Computed properties of InAlBN3 (Cm)

The starting structure is that of BN (F-43m), with 1/3 of the B replaced by In and 1/3 of the B replaced by Al in one ordered arrangement.

VASP relaxed the cell in PBEsol, with PBE PAW potentials (B, N, Al, In_d), a 520 eV cutoff, Gaussian smearing of 0.02 eV. That geometry also served for the hybrid HSE06@PBE (GPAW) and r2SCAN (VASP). A copy was also relaxed with the machine-learned potential PET-OMAD-S+D3(BJ).

Computing times, on virtual CPUs of a shared server
Method | k-points | One run
PBEsol (VASP) | 9×9×9 | not given
r2SCAN (VASP) | 9×9×9 | not given
HSE06@PBE (GPAW) | 5×5×5 | 4.5 min on 8 CPUs
PET-OMAD-S+D3(BJ) | n/a | under 1 s on 1 CPU
One run is the wall time to compute the 6-atom cell from scratch, at fixed geometry with those k-points, plus any analysis of its bands, orbitals and charges, which differs between methods.

A machine-learned potential finds that this structure, once disturbed, distorts and gains at least 95 meV per atom.

Monoclinic, Cm (No. 8), with a = 10.132 Å, b = 3.005 Å, c = 4.407 Å, β = 115.8°
B 2a (0.3364, 0, 0.354)
N 2a (0.4654, 0, 0.714), 2a (0.1825, 0, 0.346), 2a (0.8523, 0, 0.167)
Al 2a (0.9931, 0, 0.993)
In 2a (0.6704, 0, 0.676)

Al has 4 N at 1.87 to 1.89 Å; In has 4 N at 2.13 to 2.15 Å; B has 4 N at 1.54 to 1.75 Å.

At 0 K, PET-OMAD-S+D3(BJ) finds no imaginary vibration in a supercell of 48 atoms.

Property | Method and value
Band gap (eV) | PBEsol gives 1.74, HSE06@PBE gives 2.93, r2SCAN gives 2.18
Formation energy (eV/atom) | PBEsol gives −0.689, PET-OMAD-S+D3(BJ) gives −0.747
Volume per atom (Å³) | PBEsol gives 10.07, PET-OMAD-S+D3(BJ) gives 9.91
Bulk modulus (GPa) | PET-OMAD-S+D3(BJ) gives 214
Harmonic-mean electron mass (m_e) | PBEsol gives 0.315

In PBEsol the gap is direct; the valence edge is mainly N p.